Relaxed structures: Mg3La4Ag

One point defect at a time was put into Mg3La4Ag: La-on-Mg antisite (14-fold site); Ag vacancy; La vacancy (8-fold site). The perfect cell has 32 atoms. Its lattice was held, and the atoms relaxed.

A neutral La-on-Mg antisite (14-fold site) in Mg3La4Ag (P4/mmm), 32-atom cell, relaxed in r2SCAN:
{"group": "I4mm", "cell": {"a": 7.904, "c": 31.177}, "sites": [["Ag", "2a", 0, 0, 0.5044], ["Ag", "2a", 0, 0, 0.9999], ["Ag", "4b", 0, 0.5, 0.001], ["La", "2a", 0, 0, 0.3606], ["La", "8c", 0.2393, 0.2393, 0.812], ["La", "8c", 0.2487, 0.2487, 0.4459], ["La", "8c", 0.2491, 0.2491, 0.059], ["La", "8c", 0.2495, 0.2495, 0.6848], ["Mg", "2a", 0, 0, 0.1238], ["Mg", "2a", 0, 0, 0.2506], ["Mg", "2a", 0, 0, 0.6236], ["Mg", "2a", 0, 0, 0.7452], ["Mg", "2a", 0, 0, 0.8821], ["Mg", "4b", 0, 0.5, 0.1236], ["Mg", "4b", 0, 0.5, 0.2488], ["Mg", "4b", 0, 0.5, 0.3778]]}

A neutral La-on-Mg antisite (14-fold site) in Mg3La4Ag (P4/mmm), 32-atom cell, relaxed in PBEsol:
{"group": "I4mm", "cell": {"a": 7.786, "c": 30.503}, "sites": [["Ag", "2a", 0, 0, 0.5055], ["Ag", "2a", 0, 0, 0.9988], ["Ag", "4b", 0, 0.5, 0.0011], ["La", "2a", 0, 0, 0.3622], ["La", "8c", 0.2407, 0.2407, 0.8127], ["La", "8c", 0.2466, 0.2466, 0.4459], ["La", "8c", 0.2477, 0.2477, 0.0579], ["La", "8c", 0.2494, 0.2494, 0.6849], ["Mg", "2a", 0, 0, 0.1238], ["Mg", "2a", 0, 0, 0.2504], ["Mg", "2a", 0, 0, 0.6222], ["Mg", "2a", 0, 0, 0.7461], ["Mg", "2a", 0, 0, 0.8826], ["Mg", "4b", 0, 0.5, 0.123], ["Mg", "4b", 0, 0.5, 0.249], ["Mg", "4b", 0, 0.5, 0.3782]]}

A neutral Ag vacancy in Mg3La4Ag (P4/mmm), 32-atom cell, relaxed in r2SCAN:
{"group": "I4/mmm", "cell": {"a": 7.904, "c": 31.177}, "sites": [["Ag", "2a", 0, 0, 0], ["Ag", "4c", 0, 0.5, 0], ["La", "16m", 0.246, 0.246, 0.1854], ["La", "16m", 0.248, 0.248, 0.443], ["Mg", "4d", 0, 0.5, 0.25], ["Mg", "4e", 0, 0, 0.1201], ["Mg", "4e", 0, 0, 0.2526], ["Mg", "4e", 0, 0, 0.3749], ["Mg", "8g", 0, 0.5, 0.1224]]}

A neutral Ag vacancy in Mg3La4Ag (P4/mmm), 32-atom cell, relaxed in PBEsol:
{"group": "I4/mmm", "cell": {"a": 7.786, "c": 30.503}, "sites": [["Ag", "2a", 0, 0, 0], ["Ag", "4c", 0, 0.5, 0], ["La", "16m", 0.246, 0.246, 0.1855], ["La", "16m", 0.2471, 0.2471, 0.4439], ["Mg", "4d", 0, 0.5, 0.25], ["Mg", "4e", 0, 0, 0.1192], ["Mg", "4e", 0, 0, 0.2526], ["Mg", "4e", 0, 0, 0.3752], ["Mg", "8g", 0, 0.5, 0.1218]]}

A neutral La vacancy (8-fold site) in Mg3La4Ag (P4/mmm), 32-atom cell, relaxed in r2SCAN:
{"group": "I4mm", "cell": {"a": 7.904, "c": 31.177}, "sites": [["Ag", "8c", 0.2328, 0.2328, 0.7492], ["La", "2a", 0, 0, 0.1989], ["La", "2a", 0, 0, 0.3043], ["La", "2a", 0, 0, 0.4451], ["La", "2a", 0, 0, 0.5647], ["La", "2a", 0, 0, 0.684], ["La", "2a", 0, 0, 0.8113], ["La", "2a", 0, 0, 0.9292], ["La", "4b", 0, 0.5, 0.0644], ["La", "4b", 0, 0.5, 0.19], ["La", "4b", 0, 0.5, 0.3071], ["La", "4b", 0, 0.5, 0.4379], ["Mg", "8c", 0.2174, 0.2174, 0.1222], ["Mg", "8c", 0.2206, 0.2206, 0.0048], ["Mg", "8c", 0.2321, 0.2321, 0.3736]]}

A neutral La vacancy (8-fold site) in Mg3La4Ag (P4/mmm), 32-atom cell, relaxed in PBEsol:
{"group": "I4mm", "cell": {"a": 7.786, "c": 30.503}, "sites": [["Ag", "8c", 0.2336, 0.2336, 0.7492], ["La", "2a", 0, 0, 0.1994], ["La", "2a", 0, 0, 0.3044], ["La", "2a", 0, 0, 0.4446], ["La", "2a", 0, 0, 0.5645], ["La", "2a", 0, 0, 0.6838], ["La", "2a", 0, 0, 0.811], ["La", "2a", 0, 0, 0.9298], ["La", "4b", 0, 0.5, 0.0642], ["La", "4b", 0, 0.5, 0.1904], ["La", "4b", 0, 0.5, 0.3068], ["La", "4b", 0, 0.5, 0.4379], ["Mg", "8c", 0.219, 0.219, 0.1224], ["Mg", "8c", 0.2227, 0.2227, 0.0048], ["Mg", "8c", 0.2346, 0.2346, 0.3735]]}
